Relaxed structures: V2Pd9Bi

One point defect at a time was put into V2Pd9Bi: Bi-on-V antisite; Pd vacancy (site 3 of 4); Bi-on-Pd antisite (site 4 of 4). The perfect cell has 24 atoms. Its lattice was held, and the atoms relaxed.

V2Pd9Bi (P4/mmm), spin-polarized, relaxed in PBEsol:
{"group": "P4/mmm", "cell": {"a": 3.906, "c": 11.815}, "sites": [["Bi", "1a", 0, 0, 0], ["Pd", "1c", 0.5, 0.5, 0], ["Pd", "2e", 0, 0.5, 0.5], ["Pd", "2h", 0.5, 0.5, 0.3412], ["Pd", "4i", 0, 0.5, 0.1842], ["V", "2g", 0, 0, 0.3391]]}

A neutral Bi-on-V antisite in V2Pd9Bi (P4/mmm), 24-atom cell, spin-polarized, relaxed in PBEsol:
{"group": "I4mm", "cell": {"a": 5.524, "c": 23.631}, "sites": [["Bi", "2a", 0, 0, 0.0004], ["Bi", "2a", 0, 0, 0.5024], ["Bi", "2a", 0, 0, 0.8296], ["Pd", "4b", 0, 0.5, 0.0018], ["Pd", "4b", 0, 0.5, 0.1685], ["Pd", "4b", 0, 0.5, 0.3299], ["Pd", "8c", 0.2433, 0.2433, 0.2459], ["Pd", "8c", 0.2437, 0.2437, 0.4127], ["Pd", "8c", 0.2493, 0.2493, 0.0913], ["V", "2a", 0, 0, 0.169], ["V", "2a", 0, 0, 0.3306], ["V", "2a", 0, 0, 0.6679]]}

A neutral Pd vacancy (site 3 of 4) in V2Pd9Bi (P4/mmm), 24-atom cell, spin-polarized, relaxed in PBEsol:
{"group": "I4mm", "cell": {"a": 5.524, "c": 23.631}, "sites": [["Bi", "4b", 0, 0.5, 0.4987], ["Pd", "2a", 0, 0, 0.1727], ["Pd", "2a", 0, 0, 0.4972], ["Pd", "2a", 0, 0, 0.6734], ["Pd", "2a", 0, 0, 0.8296], ["Pd", "2a", 0, 0, 0.9989], ["Pd", "8c", 0.2436, 0.2436, 0.403], ["Pd", "8c", 0.2448, 0.2448, 0.2546], ["Pd", "8c", 0.2493, 0.2493, 0.5929], ["V", "4b", 0, 0.5, 0.1699], ["V", "4b", 0, 0.5, 0.3297]]}

A neutral Bi-on-Pd antisite (site 4 of 4) in V2Pd9Bi (P4/mmm), 24-atom cell, spin-polarized, relaxed in PBEsol:
24
Lattice="3.9061 3.9061 0 3.9061 -3.9061 0 0 3.9061 -11.8153" pbc="T T T"
Pd 3.906 5.859 -9.653
Bi 3.906 1.953 -9.565
Pd 1.953 3.906 -9.647
Pd 5.859 3.906 -9.647
V 3.906 -0.152 -7.667
Pd 1.904 1.953 -7.71
Pd 5.908 1.953 -7.71
V 3.906 4.058 -7.667
Pd 1.953 0 -5.88
Pd 5.859 0 -5.88
Pd 3.906 1.953 -5.925
Pd 3.906 -1.953 -5.802
V 3.906 -0.014 -3.991
Pd 1.98 1.953 -4.047
Pd 5.832 1.953 -4.047
V 3.906 3.92 -3.991
Pd 3.906 1.953 -2.252
Pd 3.906 -1.953 -2.241
Pd 1.953 0 -2.224
Pd 5.859 0 -2.224
Pd 2.146 -1.953 -0.065
Pd 5.666 -1.953 -0.065
Bi 3.906 0.212 -0.128
Bi 3.906 3.694 -0.128
